Relaxed structures: Hf2VSe6

In a sheet of Hf2VSe6, a fraction x of the Hf atoms was replaced by Zr. Every composition used one cell of 9 atoms with 2 of these sites, and the atoms and the in-plane lattice relaxed.

A sheet of HfZrVSe6, spin-polarized, relaxed in PBE (GPAW):
9
Lattice="9.6646 0.0003 0 -0.6923 3.5915 0 0 0 16.2299" pbc="T T F"
Se 5.063 0.976 6.516
Se 7.936 3.392 6.49
Se 1.837 2.217 6.586
V 3.104 0.598 8.12
Hf -0.293 1.806 8.099
Zr 5.787 2.978 8.127
Se 1.114 0.215 9.699
Se 7.257 1.399 9.738
Se 3.657 2.567 9.657
